Relaxed structures: Mg2CdTeO6

In Mg2CdTeO6, every Mg atom was replaced by Ca or Zn. Each began in the structure of Mg2CdTeO6, and the atoms and the lattice relaxed within its symmetry.

Mg2CdTeO6 (R3), relaxed in PBEsol+D3 (GPAW):
{"group": "R3", "cell": {"a": 5.262, "c": 14.154}, "sites": [["Cd", "3a", 0, 0, 0.7863], ["Mg", "3a", 0, 0, 0.0006], ["Mg", "3a", 0, 0, 0.512], ["O", "9b", 0.023, 0.3398, 0.9085], ["O", "9b", 0.0683, 0.6979, 0.0648], ["Te", "3a", 0, 0, 0.3085]]}

Mg2CdTeO6 (R3), relaxed in r2SCAN-L (VASP):
{"group": "R3", "cell": {"a": 5.283, "c": 14.283}, "sites": [["Cd", "3a", 0, 0, 0.7851], ["Mg", "3a", 0, 0, 0.5118], ["Mg", "3a", 0, 0, 0.9999], ["O", "9b", 0.02, 0.3394, 0.9091], ["O", "9b", 0.072, 0.7035, 0.0648], ["Te", "3a", 0, 0, 0.3087]]}

Ca2CdTeO6 (R3), relaxed in PBEsol (our DFT code):
{"group": "R3", "cell": {"a": 5.659, "c": 14.244}, "sites": [["Ca", "3a", 0, 0, 0.0196], ["Ca", "3a", 0, 0, 0.5254], ["Cd", "3a", 0, 0, 0.7932], ["O", "9b", 0.0295, 0.7456, 0.392], ["O", "9b", 0.072, 0.3504, 0.9023], ["Te", "3a", 0, 0, 0.3059]]}

Ca2CdTeO6 (R3), relaxed in r2SCAN-L (VASP):
{"group": "R3", "cell": {"a": 5.689, "c": 14.287}, "sites": [["Ca", "3a", 0, 0, 0.4742], ["Ca", "3a", 0, 0, 0.9799], ["Cd", "3a", 0, 0, 0.2065], ["O", "9b", 0.0191, 0.4067, 0.4309], ["O", "9b", 0.0803, 0.6961, 0.2752], ["Te", "3a", 0, 0, 0.694]]}

Ca2CdTeO6 (R3), relaxed in r2SCAN+D4 (our DFT code):
{"group": "R3", "cell": {"a": 5.661, "c": 14.136}, "sites": [["Ca", "3a", 0, 0, 0.0229], ["Ca", "3a", 0, 0, 0.5274], ["Cd", "3a", 0, 0, 0.7948], ["O", "9b", 0.0338, 0.7489, 0.3908], ["O", "9b", 0.076, 0.3533, 0.9013], ["Te", "3a", 0, 0, 0.3057]]}

Zn2CdTeO6 (R3), relaxed in PBEsol (our DFT code):
{"group": "R3", "cell": {"a": 5.312, "c": 14.206}, "sites": [["Cd", "3a", 0, 0, 0.7904], ["O", "9b", 0.0244, 0.3424, 0.9052], ["O", "9b", 0.0628, 0.6912, 0.0621], ["Te", "3a", 0, 0, 0.3075], ["Zn", "3a", 0, 0, 0.0075], ["Zn", "3a", 0, 0, 0.5199]]}

Zn2CdTeO6 (R3), relaxed in PBEsol+D3 (GPAW):
{"group": "R3", "cell": {"a": 5.293, "c": 14.056}, "sites": [["Cd", "3a", 0, 0, 0.2097], ["O", "9b", 0.0099, 0.359, 0.4283], ["O", "9b", 0.0239, 0.7299, 0.6044], ["Te", "3a", 0, 0, 0.6927], ["Zn", "3a", 0, 0, 0.4805], ["Zn", "3a", 0, 0, 0.992]]}

Zn2CdTeO6 (R3), relaxed in r2SCAN-L (VASP):
{"group": "R3", "cell": {"a": 5.346, "c": 14.278}, "sites": [["Cd", "3a", 0, 0, 0.2088], ["O", "9b", 0.0127, 0.3602, 0.4283], ["O", "9b", 0.0237, 0.7306, 0.6057], ["Te", "3a", 0, 0, 0.6927], ["Zn", "3a", 0, 0, 0.4789], ["Zn", "3a", 0, 0, 0.9903]]}

Zn2CdTeO6 (R3), relaxed in r2SCAN+D4 (our DFT code):
{"group": "R3", "cell": {"a": 5.298, "c": 14.174}, "sites": [["Cd", "3a", 0, 0, 0.2085], ["O", "9b", 0.0126, 0.3597, 0.4281], ["O", "9b", 0.0234, 0.7297, 0.6054], ["Te", "3a", 0, 0, 0.6924], ["Zn", "3a", 0, 0, 0.4801], ["Zn", "3a", 0, 0, 0.9914]]}
